Relaxed structures from a DFT study of GaAs (F-43m) with Be on 1.56% of the Ga sites (3.4×10²⁰ cm⁻³); periodic array of neutral dopants, at the undoped r2SCAN lattice

They can include metastable forms, forms that only their symmetry keeps from distorting, and reference structures, such as a clean host or a free molecule. Many lattices were held, and may come from another functional.

A doped cell (64 As, 1 Be and 63 Ga atoms), relaxed in r2SCAN on the undoped crystal's lattice:
128
Lattice="0 11.336 11.336 11.336 0 11.336 11.336 11.336 0" pbc="T T T"
Be 0 0 0
Ga 2.795 2.795 0.03
Ga 5.668 5.668 0.005
Ga 8.541 8.541 0.03
As 1.325 1.325 1.325
As 10.011 10.011 1.325
As 4.241 4.241 1.412
As 7.095 7.095 1.412
Ga 2.795 0.03 2.795
Ga 0.03 2.795 2.795
Ga 5.662 2.836 2.836
Ga 2.836 5.662 2.836
Ga 8.5 5.674 2.836
Ga 5.674 8.5 2.836
Ga 11.306 8.541 2.795
Ga 8.541 11.306 2.795
As 4.241 1.412 4.241
As 1.412 4.241 4.241
As 9.924 7.095 4.241
As 7.095 9.924 4.241
As 12.751 9.921 4.237
As 9.921 12.751 4.237
As 7.085 4.251 4.251
As 4.251 7.085 4.251
Ga 5.668 0.005 5.668
Ga 2.836 2.836 5.662
Ga 8.5 2.836 5.674
Ga 0.005 5.668 5.668
Ga 5.668 5.668 5.668
Ga 11.331 5.668 5.668
Ga 2.836 8.5 5.674
Ga 8.5 8.5 5.662
Ga 14.163 8.509 5.661
Ga 5.668 11.331 5.668
Ga 11.336 11.336 5.658
Ga 8.509 14.163 5.661
As 7.095 1.412 7.095
As 9.924 4.241 7.095
As 4.251 4.251 7.085
As 1.412 7.095 7.095
As 7.085 7.085 7.085
As 12.754 7.083 7.083
As 4.241 9.924 7.095
As 9.918 9.918 7.081
As 15.589 9.918 7.083
As 7.083 12.754 7.083
As 12.754 12.754 7.081
As 9.918 15.589 7.083
Ga 8.541 0.03 8.541
Ga 5.674 2.836 8.5
Ga 11.306 2.795 8.541
Ga 2.836 5.674 8.5
Ga 8.5 5.662 8.5
Ga 14.163 5.661 8.509
Ga 0.03 8.541 8.541
Ga 5.662 8.5 8.5
Ga 11.334 8.5 8.5
Ga 17.011 8.509 8.509
Ga 2.795 11.306 8.541
Ga 8.5 11.334 8.5
Ga 14.172 11.338 8.5
Ga 5.661 14.163 8.509
Ga 11.338 14.172 8.5
Ga 8.509 17.011 8.509
As 7.095 4.241 9.924
As 12.751 4.237 9.921
As 4.241 7.095 9.924
As 9.918 7.081 9.918
As 15.589 7.083 9.918
As 7.081 9.918 9.918
As 12.754 9.918 9.918
As 18.435 9.921 9.921
As 4.237 12.751 9.921
As 9.918 12.754 9.918
As 15.591 12.754 9.918
As 7.083 15.589 9.918
As 12.754 15.591 9.918
As 9.921 18.435 9.921
As 10.011 1.325 10.011
As 1.325 10.011 10.011
Ga 8.541 2.795 11.306
Ga 5.668 5.668 11.331
Ga 11.336 5.658 11.336
Ga 2.795 8.541 11.306
Ga 8.5 8.5 11.334
Ga 14.172 8.5 11.338
Ga 5.658 11.336 11.336
Ga 11.336 11.336 11.336
Ga 17.014 11.336 11.336
Ga 8.5 14.172 11.338
Ga 14.172 14.172 11.334
Ga 11.336 17.014 11.336
As 9.921 4.237 12.751
As 7.083 7.083 12.754
As 12.754 7.081 12.754
As 4.237 9.921 12.751
As 9.918 9.918 12.754
As 15.591 9.918 12.754
As 7.081 12.754 12.754
As 12.754 12.754 12.754
As 18.435 12.751 12.751
As 9.918 15.591 12.754
As 15.589 15.589 12.754
As 12.751 18.435 12.751
Ga 8.509 5.661 14.163
Ga 5.661 8.509 14.163
Ga 11.338 8.5 14.172
Ga 8.5 11.338 14.172
Ga 14.172 11.334 14.172
Ga 11.334 14.172 14.172
Ga 17.011 14.163 14.163
Ga 14.163 17.011 14.163
As 9.918 7.083 15.589
As 7.083 9.918 15.589
As 12.754 9.918 15.591
As 9.918 12.754 15.591
As 15.589 12.754 15.589
As 12.754 15.589 15.589
As 18.422 15.586 15.586
As 15.586 18.422 15.586
Ga 8.509 8.509 17.011
Ga 11.336 11.336 17.014
Ga 14.163 14.163 17.011
Ga 17.004 17.004 17.004
As 9.921 9.921 18.435
As 12.751 12.751 18.435
As 15.586 15.586 18.422
As 18.422 18.422 18.422
